Relaxed structures from a DFT study of interstitial Au in NbO2 (I41/a)

They can include metastable forms and reference structures, such as a clean host or a free molecule. Learned potentials proposed many of the starting structures, and made any amorphous part.

A periodic cell (1 Au, 32 Nb and 64 O atoms, charge +1), relaxed in DD-RSH-CAM:
97
Lattice="-6.8629 -6.8629 -2.9952 -6.8629 6.8629 -2.9952 0 0 -11.981" pbc="T T T"
O -12.067 0.138 -16.552
O -10.641 -1.683 -14.951
O -10.21 1.683 -14.999
O -7.028 1.881 -15.038
Nb -8.713 4.851 -14.957
Nb -8.737 -1.714 -14.838
Nb -8.618 1.906 -13.78
Nb -5.118 -1.527 -13.684
Nb -5.149 4.972 -13.703
O -8.483 -3.253 -13.578
O -8.461 -0.177 -13.606
O -5.189 -3.648 -13.528
O -12.207 0.377 -13.547
O -5.159 0.362 -13.542
Nb -12.093 -1.569 -13.345
O -5.13 3.041 -13.275
O -8.575 3.824 -13.305
Nb -8.229 -1.759 -12.277
Nb -5.344 -5.198 -12.232
O -3.724 -1.797 -12.058
O -7.263 1.7 -12.145
O -7.28 -5.121 -11.964
O -10.514 -1.994 -12.012
O -6.411 -1.727 -12.015
O -9.983 1.988 -11.977
O -6.521 5.159 -12.027
O -3.267 1.668 -11.909
Au -10.274 -0.018 -11.719
Nb -5.332 1.676 -11.713
Nb -8.418 5.193 -11.731
O -5.177 -3.789 -10.699
O -8.565 -3.002 -10.688
O -1.693 -0.389 -10.572
Nb -1.749 1.514 -10.567
O -5.256 3.284 -10.49
O -8.291 -0.327 -10.382
O -5.141 0.085 -10.435
Nb -8.157 1.598 -10.416
O -8.451 3.642 -10.411
Nb -8.649 -4.955 -10.303
O -12.206 0.397 -10.315
Nb -5.086 -1.855 -10.236
Nb -5.162 1.695 -9.186
Nb -5.144 -4.725 -9.019
Nb -8.668 -1.999 -8.976
O -10.593 -1.774 -9.038
O -3.525 -1.704 -8.964
O -3.146 1.736 -9.032
O -7.051 -4.933 -8.942
O -6.694 -1.899 -8.949
O -9.777 1.65 -8.932
O -6.699 5.154 -8.849
O -7.165 1.73 -8.717
Nb -8.662 -4.963 -7.718
Nb -5.102 -1.89 -7.664
Nb -5.187 4.921 -7.605
O -8.549 -0.402 -7.479
O -5.199 0.242 -7.522
O -12.008 0.262 -7.492
Nb -8.709 1.961 -7.454
O -5.211 3.067 -7.488
O -8.621 3.825 -7.46
O -1.675 -0.118 -7.429
O -8.583 -3.039 -7.273
O -5.096 -3.837 -7.241
Nb -1.842 -1.664 -6.165
O -10.425 -1.694 -5.978
O -6.51 -1.707 -5.974
O -3.755 -1.699 -5.965
Nb -8.451 -1.449 -5.966
Nb -5.298 1.422 -6.03
O -9.995 1.7 -6.021
O -7.26 1.674 -6
O -3.351 1.687 -6.017
O -6.541 5.152 -6.004
Nb -5.438 -5.333 -5.884
O -7.284 -5.149 -5.93
O -5.175 3.022 -4.716
O -8.623 3.856 -4.736
O -5.129 -3.772 -4.498
O -8.603 -3.11 -4.46
O -8.556 -0.278 -4.468
O -1.708 -0.227 -4.503
O -5.192 0.347 -4.509
Nb -5.146 -1.84 -4.361
Nb -8.682 -4.982 -4.299
Nb -8.627 1.913 -4.312
Nb -5.122 4.953 -4.286
O -7.11 -5.193 -3.124
O -6.642 -1.716 -3.086
O -3.625 -1.651 -3.068
O -6.721 5.005 -3.079
Nb -1.57 -1.416 -3.013
O -3.151 1.784 -3.008
Nb -5.054 2.029 -2.973
Nb -5.175 -5.172 -2.832
O -1.735 -0.327 -1.515

A periodic cell (32 Nb and 64 O atoms), relaxed in HSE06:
96
Lattice="-6.8629 -6.8629 -2.9952 -6.8629 6.8629 -2.9952 0 0 -11.981" pbc="T T T"
O -12.069 0.142 -16.492
O -7.068 -5.192 -15.018
O -10.642 -1.721 -15.004
O -7.007 1.874 -14.987
Nb -8.728 4.831 -14.957
O -10.189 1.701 -14.948
Nb -8.74 -1.701 -14.801
Nb -5.158 -1.547 -13.662
Nb -8.603 1.886 -13.708
Nb -5.154 4.975 -13.695
O -5.194 -3.638 -13.508
O -8.567 -3.231 -13.487
O -8.575 -0.144 -13.525
O -5.152 0.373 -13.516
O -12.028 0.305 -13.432
Nb -12.008 -1.595 -13.329
O -5.124 3.031 -13.29
O -8.627 3.816 -13.268
Nb -5.299 -5.175 -12.175
Nb -8.41 -1.678 -12.213
O -7.222 -5.161 -11.96
O -3.767 -1.797 -12.033
O -10.473 -1.721 -11.972
O -6.507 -1.698 -11.972
O -9.962 1.714 -11.968
O -7.222 1.693 -11.972
O -3.233 1.662 -11.992
O -6.529 5.13 -11.984
Nb -11.866 1.665 -11.769
Nb -5.323 1.661 -11.755
Nb -8.416 5.177 -11.728
O -8.566 -3.046 -10.674
Nb -1.708 1.527 -10.628
O -5.131 -3.802 -10.484
O -1.731 -0.39 -10.518
O -5.128 0.127 -10.474
O -5.154 3.208 -10.49
O -8.583 -0.392 -10.425
O -11.984 0.118 -10.414
O -8.591 3.625 -10.445
Nb -5.135 -1.915 -10.309
Nb -8.584 1.516 -10.306
Nb -8.573 -4.98 -10.246
Nb -4.988 1.683 -9.148
O -6.986 -5.088 -8.989
Nb -8.714 -2.055 -8.977
O -10.574 -1.839 -8.959
O -6.663 -1.791 -8.968
O -3.624 -1.704 -8.984
O -3.091 1.701 -8.958
O -6.667 5.125 -8.951
O -10.098 1.666 -8.917
O -7.055 1.672 -8.934
Nb -8.569 -4.97 -7.684
Nb -5.14 -1.715 -7.653
Nb -5.136 4.962 -7.682
Nb -8.573 1.885 -7.636
O -8.552 -0.376 -7.501
O -12.013 0.232 -7.459
O -5.167 0.301 -7.484
O -5.158 3.041 -7.489
O -8.581 3.778 -7.51
O -5.121 -3.655 -7.355
O -1.704 -0.154 -7.42
O -8.507 -3.038 -7.238
Nb -5.288 -5.247 -6.093
Nb -1.872 -1.701 -6.146
O -10.418 -1.681 -5.955
Nb -8.456 -1.422 -5.953
O -9.95 1.689 -6.011
O -7.232 1.676 -6.002
O -3.294 1.685 -5.981
O -6.54 5.141 -6.019
O -7.201 -5.189 -5.945
O -3.791 -1.663 -5.944
O -6.5 -1.64 -5.948
Nb -5.285 1.537 -5.935
Nb -11.87 1.658 -5.819
O -5.176 3.104 -4.72
O -8.627 3.826 -4.738
O -5.152 -3.779 -4.465
O -8.554 -3.084 -4.458
O -1.691 -0.266 -4.511
O -8.561 -0.252 -4.441
O -5.171 0.388 -4.435
Nb -8.587 -4.976 -4.312
Nb -5.162 -1.894 -4.329
Nb -8.61 1.9 -4.279
Nb -5.142 5.103 -4.283
O -6.683 -1.684 -3.055
O -3.643 -1.657 -3.036
Nb -1.549 -1.447 -3.003
O -3.099 1.796 -3.001
Nb -5.013 2.004 -3.005
O -6.749 5.006 -3.031
O -1.722 -0.349 -1.501

A periodic cell (32 Nb and 64 O atoms), relaxed in DD-RSH-CAM:
96
Lattice="-6.8629 -6.8629 -2.9952 -6.8629 6.8629 -2.9952 0 0 -11.981" pbc="T T T"
O -12.061 0.145 -16.487
O -7.07 -5.192 -15.016
O -10.633 -1.725 -14.995
O -7.014 1.873 -14.983
Nb -8.724 4.836 -14.955
O -10.18 1.707 -14.944
Nb -8.732 -1.703 -14.791
Nb -5.158 -1.553 -13.657
Nb -8.602 1.879 -13.699
Nb -5.153 4.977 -13.686
O -5.191 -3.644 -13.502
O -8.566 -3.233 -13.48
O -8.572 -0.147 -13.52
O -5.152 0.364 -13.516
O -12.023 0.3 -13.431
Nb -12.008 -1.595 -13.325
O -5.124 3.025 -13.295
O -8.624 3.816 -13.273
Nb -5.293 -5.171 -12.169
Nb -8.413 -1.682 -12.208
O -7.217 -5.165 -11.96
O -3.761 -1.8 -12.029
O -10.479 -1.72 -11.964
O -6.51 -1.699 -11.968
O -9.968 1.71 -11.96
O -7.211 1.691 -11.965
O -3.222 1.66 -11.993
O -6.534 5.133 -11.976
Nb -11.869 1.673 -11.777
Nb -5.315 1.662 -11.755
Nb -8.419 5.172 -11.727
O -8.567 -3.047 -10.66
Nb -1.706 1.525 -10.622
O -5.132 -3.794 -10.481
O -1.728 -0.387 -10.518
O -5.13 0.133 -10.472
O -5.155 3.204 -10.491
O -8.582 -0.385 -10.419
O -11.985 0.13 -10.41
O -8.587 3.628 -10.444
Nb -5.138 -1.91 -10.301
Nb -8.581 1.519 -10.305
Nb -8.57 -4.987 -10.246
Nb -4.994 1.685 -9.142
O -6.991 -5.092 -8.988
Nb -8.713 -2.051 -8.974
O -10.569 -1.837 -8.956
O -6.66 -1.793 -8.96
O -3.627 -1.704 -8.983
O -3.096 1.7 -8.959
O -10.093 1.664 -8.907
O -7.061 1.673 -8.919
O -6.664 5.124 -8.944
Nb -8.569 -4.98 -7.681
Nb -5.14 4.972 -7.676
Nb -5.138 -1.719 -7.647
Nb -8.574 1.888 -7.624
O -8.552 -0.39 -7.486
O -12.013 0.234 -7.451
O -5.164 0.3 -7.473
O -5.156 3.05 -7.485
O -8.583 3.772 -7.511
O -5.124 -3.662 -7.353
O -1.706 -0.16 -7.419
O -8.513 -3.045 -7.247
Nb -5.287 -5.246 -6.084
Nb -1.87 -1.704 -6.146
Nb -8.46 -1.44 -5.951
O -9.957 1.693 -6.008
O -7.226 1.68 -6.004
O -3.286 1.69 -5.98
O -6.544 5.143 -6.016
O -7.195 -5.185 -5.942
O -10.424 -1.689 -5.948
O -3.784 -1.675 -5.942
O -6.503 -1.65 -5.945
Nb -5.279 1.549 -5.937
Nb -11.874 1.661 -5.812
O -5.172 3.101 -4.705
O -8.623 3.823 -4.727
O -5.15 -3.776 -4.459
O -1.693 -0.277 -4.502
O -8.555 -3.094 -4.447
O -8.562 -0.265 -4.448
O -5.171 0.398 -4.446
Nb -8.584 -4.977 -4.311
Nb -5.161 -1.897 -4.331
Nb -8.609 1.893 -4.282
Nb -5.139 5.107 -4.278
O -6.675 -1.69 -3.057
O -3.649 -1.661 -3.034
Nb -1.551 -1.458 -2.998
O -3.102 1.798 -2.995
Nb -5.015 1.993 -3.003
O -6.741 5.004 -3.026
O -1.719 -0.357 -1.506
